Relaxed structures: InGaSSe

One point defect at a time was put into InGaSSe: Se-on-S antisite; Ga vacancy; Se vacancy. The perfect cell has 32 atoms. Its lattice was held, and the atoms relaxed.

A neutral Se-on-S antisite in InGaSSe (P-6m2), 32-atom cell, relaxed in PBE+D3(BJ) (GPAW):
{"group": "P3m1", "cell": {"a": 7.617, "c": 15.988}, "sites": [["Ga", "1b", "1/3", "2/3", 0.4218], ["Ga", "1b", "1/3", "2/3", 0.5756], ["Ga", "3d", 0.3346, 0.1673, 0.4219], ["Ga", "3d", 0.3383, 0.1691, 0.5754], ["In", "1a", 0, 0, 0.0867], ["In", "1a", 0, 0, 0.9138], ["In", "3d", 0.5002, 0.0004, 0.0873], ["In", "3d", 0.5005, 0.001, 0.9144], ["S", "1a", 0, 0, 0.3607], ["S", "3d", 0.0006, 0.5003, 0.3593], ["S", "3d", 0.5001, 0.0002, 0.6382], ["Se", "1a", 0, 0, 0.6469], ["Se", "1c", "2/3", "1/3", 0.1754], ["Se", "1c", "2/3", "1/3", 0.8258], ["Se", "3d", 0.1665, 0.333, 0.1748], ["Se", "3d", 0.1672, 0.3344, 0.8266]]}

A neutral Ga vacancy in InGaSSe (P-6m2), 32-atom cell, spin-polarized, relaxed in PBE+D3(BJ) (GPAW):
{"group": "P3m1", "cell": {"a": 7.617, "c": 15.988}, "sites": [["Ga", "1a", 0, 0, 0.3864], ["Ga", "3d", 0.018, 0.509, 0.5947], ["Ga", "3d", 0.5067, 0.0133, 0.438], ["In", "1c", "2/3", "1/3", 0.0825], ["In", "1c", "2/3", "1/3", 0.9084], ["In", "3d", 0.1675, 0.3349, 0.0829], ["In", "3d", 0.168, 0.336, 0.9089], ["S", "1c", "2/3", "1/3", 0.3649], ["S", "1c", "2/3", "1/3", 0.6403], ["S", "3d", 0.1582, 0.3163, 0.6327], ["S", "3d", 0.1706, 0.3412, 0.3664], ["Se", "1b", "1/3", "2/3", 0.1725], ["Se", "1b", "1/3", "2/3", 0.8195], ["Se", "3d", 0.3322, 0.1661, 0.8216], ["Se", "3d", 0.3333, 0.1667, 0.171]]}

A neutral Se vacancy in InGaSSe (P-6m2), 32-atom cell, relaxed in PBE+D3(BJ) (GPAW):
{"group": "P3m1", "cell": {"a": 7.617, "c": 15.988}, "sites": [["Ga", "1a", 0, 0, 0.4262], ["Ga", "1a", 0, 0, 0.5809], ["Ga", "3d", 0.5001, 0.0001, 0.4246], ["Ga", "3d", 0.5002, 0.0003, 0.5785], ["In", "1c", "2/3", "1/3", 0.0849], ["In", "1c", "2/3", "1/3", 0.9121], ["In", "3d", 0.1693, 0.3386, 0.0838], ["In", "3d", 0.1866, 0.3733, 0.9081], ["S", "1c", "2/3", "1/3", 0.3621], ["S", "1c", "2/3", "1/3", 0.6409], ["S", "3d", 0.1661, 0.3322, 0.3628], ["S", "3d", 0.1679, 0.3359, 0.642], ["Se", "1b", "1/3", "2/3", 0.1762], ["Se", "3d", 0.3297, 0.1649, 0.8263], ["Se", "3d", 0.3317, 0.1658, 0.1712]]}
